Relaxed structures: AgAlTe2

The amount of Fe in AgAlTe2 was varied, by putting it in place of one Al atom in cells of 40 and 16 atoms. In each cell the atoms and the lattice relaxed.

Fe substituting for Al in AgAlTe2 (I-42d), 10% Fe, spin-polarized, relaxed in HSE06:
{"group": "I-4", "cell": {"a": 14.261, "c": 12.11}, "sites": [["Ag", "2a", 0, 0, 0], ["Ag", "2d", 0, 0.5, 0.75], ["Ag", "8g", 0.0988, 0.3001, 0.4981], ["Ag", "8g", 0.0994, 0.8, 0.2502], ["Al", "2c", 0, 0.5, 0.25], ["Al", "8g", 0.1003, 0.2998, 0.9996], ["Al", "8g", 0.101, 0.7998, 0.7507], ["Fe", "2b", 0, 0, 0.5], ["Te", "8g", 0.04, 0.6455, 0.1253], ["Te", "8g", 0.0451, 0.1594, 0.8747], ["Te", "8g", 0.0552, 0.1391, 0.375], ["Te", "8g", 0.0595, 0.6549, 0.6251], ["Te", "8g", 0.2417, 0.2457, 0.1237]]}

Fe substituting for Al in AgAlTe2 (I-42d), 10% Fe, spin-polarized, relaxed in PBEsol:
{"group": "I-4", "cell": {"a": 14.017, "c": 12.094}, "sites": [["Ag", "2a", 0, 0, 0], ["Ag", "2d", 0, 0.5, 0.75], ["Ag", "8g", 0.0979, 0.8001, 0.252], ["Ag", "8g", 0.0984, 0.2997, 0.4969], ["Al", "2c", 0, 0.5, 0.25], ["Al", "8g", 0.1003, 0.2994, 0.9989], ["Al", "8g", 0.1019, 0.801, 0.7499], ["Fe", "2b", 0, 0, 0.5], ["Te", "8g", 0.0432, 0.6476, 0.1255], ["Te", "8g", 0.0467, 0.1557, 0.8736], ["Te", "8g", 0.0529, 0.1396, 0.3783], ["Te", "8g", 0.0562, 0.6536, 0.6252], ["Te", "8g", 0.2451, 0.2474, 0.1232]]}

Fe substituting for Al in AgAlTe2 (I-42d), 10% Fe, spin-polarized, relaxed in r2SCAN:
{"group": "I-4", "cell": {"a": 14.231, "c": 12.105}, "sites": [["Ag", "2a", 0, 0, 0], ["Ag", "2d", 0, 0.5, 0.75], ["Ag", "8g", 0.0986, 0.2997, 0.4972], ["Ag", "8g", 0.0986, 0.8, 0.2508], ["Al", "2c", 0, 0.5, 0.25], ["Al", "8g", 0.1004, 0.2997, 0.9993], ["Al", "8g", 0.1013, 0.8001, 0.7506], ["Fe", "2b", 0, 0, 0.5], ["Te", "8g", 0.0408, 0.646, 0.1253], ["Te", "8g", 0.0455, 0.1586, 0.8744], ["Te", "8g", 0.0547, 0.139, 0.3758], ["Te", "8g", 0.0586, 0.6547, 0.6251], ["Te", "8g", 0.2427, 0.2462, 0.1235]]}

Fe substituting for Al in AgAlTe2 (I-42d), 10% Fe, spin-polarized, relaxed in r2SCAN+rVV10:
{"group": "I-4", "cell": {"a": 14.153, "c": 12.041}, "sites": [["Ag", "2a", 0, 0, 0], ["Ag", "2d", 0, 0.5, 0.75], ["Ag", "8g", 0.0985, 0.2999, 0.497], ["Ag", "8g", 0.0987, 0.8001, 0.251], ["Al", "2c", 0, 0.5, 0.25], ["Al", "8g", 0.1005, 0.2996, 0.9993], ["Al", "8g", 0.1013, 0.8001, 0.7505], ["Fe", "2b", 0, 0, 0.5], ["Te", "8g", 0.0411, 0.6464, 0.1254], ["Te", "8g", 0.0457, 0.158, 0.8743], ["Te", "8g", 0.0544, 0.1393, 0.376], ["Te", "8g", 0.0581, 0.6544, 0.6251], ["Te", "8g", 0.2433, 0.2464, 0.1234]]}

Fe substituting for Al in AgAlTe2 (I-42d), 25% Fe, spin-polarized, relaxed in HSE06:
16
Lattice="-3.1853 3.1873 6.0544 3.1853 -3.1873 6.0544 6.3731 6.3772 0" pbc="T T T"
Fe 3.186 0.001 3.03
Ag 0.001 3.188 3.055
Te 1.596 1.42 4.542
Te 4.779 4.923 4.532
Ag -3.176 3.183 6.054
Ag 3.177 3.193 6.054
Al 0.011 6.379 6.055
Al 6.363 6.374 6.055
Te -1.429 1.598 7.571
Te 4.924 1.592 7.571
Te 1.43 4.778 7.571
Te 7.821 4.787 7.571
Al 6.372 3.189 9.078
Ag 3.187 6.377 9.058
Te 1.591 1.768 10.596
Te 4.781 4.643 10.586

Fe substituting for Al in AgAlTe2 (I-42d), 25% Fe, spin-polarized, relaxed in PBEsol:
16
Lattice="-3.1216 3.1235 6.0352 3.1216 -3.1235 6.0352 6.2415 6.2454 0" pbc="T T T"
Fe 3.121 0 3.026
Ag 0 3.123 3.083
Te 1.599 1.415 4.499
Te 4.687 4.763 4.515
Al -0.006 0.018 6.038
Ag -3.086 3.112 6.032
Ag 3.086 3.135 6.032
Al 0.005 6.228 6.038
Te 4.758 1.553 7.547
Te 7.726 4.691 7.547
Te -1.418 1.603 7.579
Te 1.417 4.644 7.579
Al 6.242 3.122 9.045
Ag 3.12 6.246 8.989
Te 1.522 1.707 10.534
Te 4.675 4.606 10.55

Fe substituting for Al in AgAlTe2 (I-42d), 25% Fe, spin-polarized, relaxed in r2SCAN:
16
Lattice="-3.1766 3.1797 6.046 3.1766 -3.1797 6.046 6.356 6.3623 0" pbc="T T T"
Fe 3.177 0.001 3.027
Ag 0.001 3.18 3.069
Te 1.6 1.421 4.529
Te 4.767 4.896 4.525
Ag -3.155 3.173 6.045
Ag 3.156 3.188 6.045
Al 0.012 6.358 6.047
Al 6.346 6.366 6.047
Te -1.429 1.602 7.568
Te 4.894 1.586 7.561
Te 1.431 4.759 7.568
Te 7.817 4.777 7.561
Ag 3.179 6.362 9.028
Al 6.355 3.182 9.063
Te 1.578 1.76 10.575
Te 4.767 4.647 10.571

Fe substituting for Al in AgAlTe2 (I-42d), 25% Fe, spin-polarized, relaxed in r2SCAN+rVV10:
16
Lattice="-3.1585 3.163 6.0101 3.1585 -3.163 6.0101 6.3209 6.3299 0" pbc="T T T"
Fe 3.159 0.001 3.007
Ag 0.001 3.164 3.054
Te 1.593 1.419 4.5
Te 4.741 4.862 4.498
Ag -3.136 3.157 6.009
Ag 3.138 3.171 6.009
Al 0.011 6.325 6.011
Al 6.311 6.333 6.011
Te -1.427 1.594 7.524
Te 4.857 1.578 7.517
Te 1.429 4.734 7.524
Te 7.783 4.754 7.517
Al 6.32 3.166 9.009
Ag 3.161 6.329 8.974
Te 1.567 1.746 10.51
Te 4.74 4.633 10.508
